Trigonal ScGaPAs from first principles

ScGaPAs was derived from InGaPAs (P3m1; itself made from GaAs by substitution) by replacing In by Sc.

How was it computed?
We optimised the atoms and lattice with plane-wave PBEsol in VASP, keeping the symmetry. We then ran r2SCAN (GPAW) on the result. For comparison we relaxed it with PW91 (GPAW).

Computing times, on virtual CPUs of a shared server
Method | k-points | One run
PBEsol (VASP) | 10×10×5 | not given
PW91 (GPAW) | 10×10×5 | 62 s on 2 CPUs
r2SCAN (GPAW) | 10×10×5 | 4 min on 2 CPUs
One run is the wall time to compute the 4-atom cell from scratch, at fixed geometry with those k-points, plus any analysis of its bands, orbitals and charges, which differs between methods.

The formation energy's elemental references include orthorhombic P.

Where are the atoms?
The crystal is trigonal, P3m1 (No. 156), with a = 4.103 Å, c = 6.652 Å. Its sites are P 1c (2/3, 1/3, 0.866); Ga 1c (2/3, 1/3, 0.510); As 1b (1/3, 2/3, 0.388); Sc 1b (1/3, 2/3, 0.985). Sc has 1 As at 2.68 and 3 P at 2.50 Å; Ga has 3 As at 2.51 and 1 P at 2.36 Å.

What is known of its stability?
At 0 K, PBEsol finds a vibration that is very soft or unstable.

What does the calculation predict?
Band gap (eV): PBEsol gives 0.97, r2SCAN gives 1.32, PW91 gives 0.88
Formation energy (eV/atom): PBEsol gives −0.557, PW91 gives −0.642
Volume per atom (Å³): PBEsol gives 24.25, PW91 gives 25.17
Bulk modulus (GPa): PBEsol gives 66
Harmonic-mean electron mass (m_e): PW91 gives 0.087
Shear modulus (GPa): PBEsol gives 12
Debye temperature from elasticity (K): PBEsol gives 211
Highest TO phonon at Γ (cm⁻¹): PBEsol gives 358

In PBEsol the gap is nearly direct; the valence edge is mainly As p; the conduction edge is mainly Sc d and Ga s. The machine-learned potential SevenNet-0 has no result, as it relaxes the crystal to another structure.